Monoclinic CsRb3Pb2Sn2 from first principles

This crystal was built from CsRb3Zn2Sn2 (Pm) by replacing Zn by Pb.

How was it computed?
VASP relaxed the cell in PBEsol, with PBE PAW potentials (Rb_sv, Sn_d, Cs_sv, Pb_d), a 500 eV cutoff, Gaussian smearing of 0.1 eV. A copy was also relaxed with the machine-learned potential PET-OMAD-S.

Computing times, on virtual CPUs of a shared Intel Xeon server
Method | k-points | One run
PBEsol (VASP) | 6×6×6 | 2.5 min on 8 CPUs
HSE12s (VASP) | 3×3×3 | 6.6 min on 16 CPUs
HSE06 (VASP) | 3×3×3 | 7 min on 16 CPUs
PET-OMAD-S | n/a | under 1 s on 1 CPU
One run is the wall time to compute the 8-atom cell from scratch, at fixed geometry with those k-points, plus any analysis of its bands, orbitals and charges, which differs between methods.

Where are the atoms?
Monoclinic, Pm (No. 6), with a = 7.235 Å, b = 6.765 Å, c = 7.243 Å, β = 106.6°
Pb 2c (0.871, 0.255, 0.439)
Rb 1a (0.347, 0, 0.695), 1b (0.626, 1/2, 0.959), 1b (0.316, 1/2, 0.328)
Sn 1a (0.527, 0, 0.266), 1b (0.066, 1/2, 0.786)
Cs 1a (0.982, 0, 0.995)

What does the calculation predict?
Method | Formation energy (eV/atom) | Volume per atom (Å³) | Bulk modulus (GPa)
PBEsol | −0.121 | 42.47 | n/a
PET-OMAD-S | −0.142 | 42.38 | 13

It has no band gap in PBEsol. r2SCAN in the program VASP has no result, as its relaxation didn't settle in 14 steps.

What is known of its stability?
At 0 K, PET-OMAD-S finds no imaginary vibration in a supercell of 64 atoms.